Relaxed structures: TiFeO3

Films of TiFeO3 were cut with (0001) or (10-11) faces. Each has the bulk's composition, and bare surfaces. The in-plane lattice was held at the bulk's, and all atoms relaxed.

The (0001) surface of TiFeO3 (R-3), 9.2 Å film, spin-polarized, relaxed in r2SCAN:
20
Lattice="5.0821 0 0 -2.541 4.4012 0 0 0 21.7424" pbc="T T F"
Fe 2.541 1.467 7.119
O 0.696 1.43 7.488
O -1.651 3.083 7.488
O 0.955 4.289 7.488
Ti 0 2.934 8.36
Ti 0 0 8.752
O -0.729 1.511 9.678
O 1.597 3.015 9.678
O -0.868 4.277 9.678
Fe 2.541 1.467 10.63
Fe 0 2.934 11.112
O 3.409 0.124 12.064
O 0.944 1.387 12.064
O 3.27 2.891 12.064
Ti 0 0 12.991
Ti 2.541 1.467 13.382
O 1.587 0.112 14.254
O 4.192 1.318 14.254
O 1.845 2.971 14.254
Fe 0 2.934 14.624

The (0001) surface of TiFeO3 (R-3), 9.2 Å film, spin-polarized, relaxed in PBEsol:
20
Lattice="5.0195 0 0 -2.5097 4.347 0 0 0 21.7424" pbc="T T F"
Fe 2.51 1.449 7.121
O 0.697 1.402 7.462
O -1.644 3.043 7.462
O 0.947 4.249 7.462
Ti 0 2.898 8.348
Ti 0 0 8.748
O -0.719 1.506 9.677
O 1.565 2.971 9.677
O -0.846 4.217 9.677
Fe 2.51 1.449 10.604
Fe 0 2.898 11.138
O 3.356 0.13 12.065
O 0.945 1.376 12.065
O 3.229 2.841 12.065
Ti 0 0 12.994
Ti 2.51 1.449 13.395
O 1.563 0.098 14.281
O 4.153 1.304 14.281
O 1.813 2.945 14.281
Fe 0 2.898 14.621

The (10-11) surface of TiFeO3 (R-3), 8.3 Å film, spin-polarized, relaxed in r2SCAN:
20
Lattice="5.0821 0 0 -2.541 4.8148 0 0 0 20.7741" pbc="T T F"
O 1.635 1.066 6.541
Fe 0.03 1.889 7.04
O -1.354 3.246 7.389
Ti -0.166 4.753 7.683
O 4.191 0.431 7.929
O 0.898 2.928 8.565
Ti 2.543 3.668 8.884
O 1.544 0.257 9.27
Fe -0.023 1.556 9.749
O 3.263 2.446 10.151
O 1.819 4.597 10.623
Fe 2.564 0.672 11.025
O 0.997 1.971 11.504
Ti 2.54 3.374 11.89
O -0.898 4.115 12.21
O 3.432 1.797 12.845
Ti 0.166 2.289 13.091
O 1.354 3.797 13.385
Fe 2.511 0.339 13.734
O 0.906 1.162 14.233

The (10-11) surface of TiFeO3 (R-3), 8.3 Å film, spin-polarized, relaxed in PBEsol:
20
Lattice="5.0195 0 0 -2.5097 4.8421 0 0 0 20.7741" pbc="T T F"
O 1.564 1.13 6.587
Fe 0.011 1.936 7.198
O -1.363 3.296 7.378
Ti -0.195 4.804 7.68
O 4.123 0.443 7.966
O 0.857 2.969 8.631
Ti 2.511 3.692 8.902
O 1.505 0.258 9.288
Fe -0.051 1.55 9.77
O 3.231 2.464 10.145
O 1.789 4.619 10.629
Fe 2.561 0.691 11.004
O 1.005 1.982 11.486
Ti 2.508 3.391 11.872
O -0.857 4.114 12.143
O 3.406 1.797 12.808
Ti 0.195 2.279 13.095
O 1.363 3.787 13.396
Fe 2.499 0.305 13.576
O 0.946 1.111 14.187
